LaY3Al8 (C2/m)

This crystal was modelled from YAl2 (Fd-3m) by replacing 25% of the Y by La in an ordered pattern, then rearranging the La and Y atoms into a pattern of space group C2/m.

How was it computed?
We optimised the atoms and lattice with plane-wave PBE in VASP, keeping the symmetry. For comparison we relaxed it with the machine-learned potential PET-OMat-S.

Computing times, on virtual CPUs of a shared server
Method | k-points | One run
PBE (VASP) | 4×4×4 | 2.9 min on 8 CPUs
PET-OMat-S | n/a | under 1 s on 1 CPU
One run is the wall time to compute the 24-atom cell from scratch, at fixed geometry with those k-points, plus any analysis of its bands, orbitals and charges, which differs between methods.

The density of states is a broadened average over interpolated bands, and can be 20% or more from the value at the Fermi level itself. The k-mesh alone can make changes of about 3% in the density of states, so its trend here is hardly resolved.

What does the calculation predict?
Formation energy (eV/atom): PBE gives −0.522, PET-OMat-S gives −0.530
Volume per atom (Å³): PBE gives 20.88, PET-OMat-S gives 20.91
Bulk modulus (GPa): PET-OMat-S gives 71
Density of states within 0.4 eV of E_F (states/eV per atom): PBE gives 0.51

It has no band gap in PBE.

What is known of its stability?
At 0 K, PET-OMat-S finds no imaginary vibration at the zone centre.

Where are the atoms?
data_LaY3Al8
_symmetry_space_group_name_H-M 'C2/m'
_symmetry_Int_Tables_number 12
_cell_length_a 11.204
_cell_length_b 11.251
_cell_length_c 9.698
_cell_angle_alpha 90
_cell_angle_beta 124.95
_cell_angle_gamma 90
loop_
_atom_site_label
_atom_site_fract_x
_atom_site_fract_y
_atom_site_fract_z
Al1 0.257 0.3719 0.2569
Al2 0.2493 0.1245 0.2515
Al3 0.2461 0 0.4962
Al4 0.25 0.25 0
Al5 0 0.5 0.5
Al6 0 0 0.5
Al7 0 0.2429 0
La1 0.4402 0 0.1214
Y1 0.0622 0 0.8739
Y2 0.0631 0.2501 0.3756